Sc2ZnAl (Pmma)

Sc2ZnAl was built from Sc2GaAl (Pmma) by replacing Ga by Zn.

The geometry is from r2SCAN (our DFT code, 500 eV cutoff) under symmetry constraints. Values from PBEsol (our DFT code) follow a separate relaxation.

Computing times, on virtual CPUs of a shared AMD EPYC server
Method | k-points | One run
r2SCAN (our DFT code) | 9×12×4 | 74 s on 1 CPU
PBEsol (our DFT code) | 9×12×4 | 45 s on 1 CPU
MS2 (GPAW) | 9×12×4 | not given
HSE06 (our DFT code) | 7×10×3 | 41 s on 4 CPUs
One run is the wall time to compute the 8-atom cell from scratch, at fixed geometry with those k-points, plus any analysis of its bands, orbitals and charges, which differs between methods.

The resistivity is only the part that phonons cause in a perfect, ordered crystal, by the Boltzmann equation with harmonic phonons and no thermal expansion. In tests, half of 74 compounds measured 1.1 to 2 times r2SCAN's value, or 1.2 to 2.1 times PBEsol's, in part from their defects. A quarter measured more, carbides often several times as much, and a few about a third less than was computed. The mean over directions is the inverse of the mean conductivity, and is near a polycrystal's value.

The crystal is orthorhombic (Pmma). Its primitive cell in POSCAR format:
Sc2ZnAl
1.0
4.7427 0 0
0 3.3524 0
0 0 9.4867
Al Sc Zn
2 4 2
Direct
0.75 0.5 0.3762
0.25 0.5 0.6238
0.75 0 0.1206
0.25 0 0.8794
0.75 0 0.6303
0.25 0 0.3697
0.75 0.5 0.8738
0.25 0.5 0.1262

Formation energy (eV/atom): r2SCAN gives −0.463, PBEsol gives −0.432
Volume per atom (Å³): r2SCAN gives 18.85, PBEsol gives 18.39
Resistivity from phonons at 300 K (mean over directions), in μΩ cm: r2SCAN gives 31.7, PBEsol gives 33.0
Bulk modulus (GPa): PBEsol gives 83

It has no band gap in r2SCAN, and the states at the Fermi level are mainly Sc d. It has none in HSE06 either.

At 0 K, r2SCAN finds no imaginary vibration in a supercell of 192 atoms, though the machine-learned potential SevenNet-0 finds almost no stiffness against one strain.